Crystal record: Mg17CoAl11 (Cm)

The starting structure is that of Mg17PdAl11 (Cm), with Pd replaced by Co.

VASP relaxed the atoms and the lattice in PBE, with PBE PAW potentials (Mg, Al, Co), a 520 eV cutoff, Gaussian smearing of 0.1 eV and 4×4×4 k-points along the computed cell's own vectors. The spins are collinear and spin–orbit coupling is left out, so no moment has an orbital part. An atom's moment is the part within a sphere round it, so the atoms' moments needn't add up to the cell's.

Computing times, on virtual CPUs of a shared server
Method | k-points | Work | Runs | Total CPU time
PBE (VASP) | 4×4×4 | 1 cell of 29 atoms, relaxed | 3 | 98 min
A total includes any relaxation, mostly from another method's geometry, and further runs for band edges, spin states, other properties or references, whose cells and meshes can differ.

The PBE formation energy is against the pure elements, each relaxed by the same method, and has no fitted corrections. In a test on known compounds, such values lay typically 0.05 eV per atom from measured enthalpies, and over 0.18 in one case of ten. It doesn't show whether the crystal is stable against other compounds.

The crystal is monoclinic (Cm). Its 29-atom cell in extended XYZ format, in Å:
29
Lattice="5.2205 -7.4317 0.019 5.2205 7.4317 0.019 -5.1493 0 7.2865" pbc="T T T"
Mg -0.345 0 5.206
Mg 5.003 0 2.059
Mg 7.09 0 4.691
Mg 10.379 0 0.082
Mg 1.913 0 2.529
Mg 0.516 -2.111 7.305
Mg 6.777 -2.302 2.843
Mg 1.494 -2.342 4.382
Mg 8.61 -2.473 0.107
Mg 3.763 -2.936 2.317
Mg 3.769 4.446 5.016
Mg 3.769 -4.446 5.016
Mg 3.763 2.936 2.317
Mg 8.61 2.473 0.107
Mg 1.494 2.342 4.382
Mg 6.777 2.302 2.843
Mg 0.516 2.111 7.305
Al 2.36 0 6.258
Al -2.272 -1.332 7.265
Al 4.219 6.097 2.654
Al 4.257 -1.35 4.65
Al 0.974 4.733 5.928
Al 0.955 -2.712 1.381
Al 0.955 2.712 1.381
Al 0.974 -4.733 5.928
Al 4.257 1.35 4.65
Al 4.219 -6.097 2.654
Al -2.272 1.332 7.265
Co 7.73 0 1.423

Spin moments in μB, in the same order of atoms:
PBE: 0.00 0.00 0.00 0.00 0.00 0.00 0.00 0.00 0.00 0.00 0.00 0.00 0.00 0.00 0.00 0.00 0.00 0.00 0.00 0.00 0.00 0.00 0.00 0.00 0.00 0.00 0.00 0.00 0.00

Property | Method and value
Net spin moment of the 29-atom cell | PBE gives 0.00 μB
Formation energy | PBE gives −0.033 eV/atom
Volume | PBE gives 19.55 Å³ per atom

In PBE the state given has no atom with a moment of 0.1 μB or more, and no gap or one of under 0.1 eV. Its spins started with sizes of 2.5 μB on Co. The crystal was relaxed from a start with parallel spins. No antiparallel start was tried, and one might keep its moments. The relaxation kept the symmetry of the atoms and their starting spins. Any distortions of under 0.02 Å were then averaged out.